Relaxed structures: Ta3Si2

One point defect at a time was put into Ta3Si2: Si vacancy; Ta vacancy (6-fold site). The perfect cell has 30 atoms. Its lattice was held, and the atoms relaxed.

A neutral Si vacancy in Ta3Si2 (P4/mbm), 30-atom cell, relaxed in r2SCAN:
{"group": "Amm2", "cell": {"a": 10.502, "b": 9.446, "c": 9.446}, "sites": [["Si", "2a", 0, 0, 0.1108], ["Si", "4c", 0.3283, 0, 0.8728], ["Si", "4c", 0.3335, 0, 0.127], ["Si", "4d", 0, 0.128, 0.5015], ["Si", "8f", 0.3313, 0.1263, 0.5024], ["Ta", "2b", 0.5, 0, 0.3298], ["Ta", "2b", 0.5, 0, 0.6738], ["Ta", "4c", 0.1629, 0, 0.6725], ["Ta", "4c", 0.1632, 0, 0.3259], ["Ta", "4d", 0, 0.2472, 0.7523], ["Ta", "4e", 0.5, 0.1715, 0.9983], ["Ta", "8f", 0.1659, 0.1731, 0.0003], ["Ta", "8f", 0.3311, 0.249, 0.2507]]}

A neutral Si vacancy in Ta3Si2 (P4/mbm), 30-atom cell, relaxed in PBEsol:
{"group": "Amm2", "cell": {"a": 10.424, "b": 9.43, "c": 9.43}, "sites": [["Si", "2a", 0, 0, 0.1112], ["Si", "4c", 0.3288, 0, 0.8724], ["Si", "4c", 0.3333, 0, 0.1274], ["Si", "4d", 0, 0.1284, 0.5017], ["Si", "8f", 0.3309, 0.1268, 0.5025], ["Ta", "2b", 0.5, 0, 0.3302], ["Ta", "2b", 0.5, 0, 0.6733], ["Ta", "4c", 0.1622, 0, 0.6735], ["Ta", "4c", 0.1631, 0, 0.3261], ["Ta", "4d", 0, 0.2473, 0.7524], ["Ta", "4e", 0.5, 0.1712, 0.9985], ["Ta", "8f", 0.1656, 0.1722, 0.9992], ["Ta", "8f", 0.3312, 0.249, 0.2508]]}

A neutral Ta vacancy (6-fold site) in Ta3Si2 (P4/mbm), 30-atom cell, relaxed in r2SCAN:
{"group": "Amm2", "cell": {"a": 10.502, "b": 9.446, "c": 9.446}, "sites": [["Si", "2b", 0.5, 0, 0.1278], ["Si", "2b", 0.5, 0, 0.8733], ["Si", "4c", 0.1514, 0, 0.8595], ["Si", "4c", 0.1704, 0, 0.1229], ["Si", "4e", 0.5, 0.1268, 0.5003], ["Si", "8f", 0.1582, 0.1242, 0.5071], ["Ta", "2a", 0, 0, 0.3208], ["Ta", "4c", 0.3316, 0, 0.6723], ["Ta", "4c", 0.3324, 0, 0.33], ["Ta", "4d", 0, 0.1701, 0.0044], ["Ta", "4e", 0.5, 0.2498, 0.2494], ["Ta", "8f", 0.1683, 0.2474, 0.2524], ["Ta", "8f", 0.3326, 0.1729, 0.9983]]}

A neutral Ta vacancy (6-fold site) in Ta3Si2 (P4/mbm), 30-atom cell, relaxed in PBEsol:
{"group": "Amm2", "cell": {"a": 10.424, "b": 9.43, "c": 9.43}, "sites": [["Si", "2b", 0.5, 0, 0.1283], ["Si", "2b", 0.5, 0, 0.873], ["Si", "4c", 0.1491, 0, 0.8567], ["Si", "4c", 0.1706, 0, 0.1229], ["Si", "4e", 0.5, 0.1274, 0.5004], ["Si", "8f", 0.1574, 0.1245, 0.5079], ["Ta", "2a", 0, 0, 0.3212], ["Ta", "4c", 0.3315, 0, 0.6724], ["Ta", "4c", 0.3319, 0, 0.3307], ["Ta", "4d", 0, 0.1694, 0.0047], ["Ta", "4e", 0.5, 0.2498, 0.2495], ["Ta", "8f", 0.1685, 0.247, 0.2528], ["Ta", "8f", 0.3321, 0.1726, 0.9977]]}
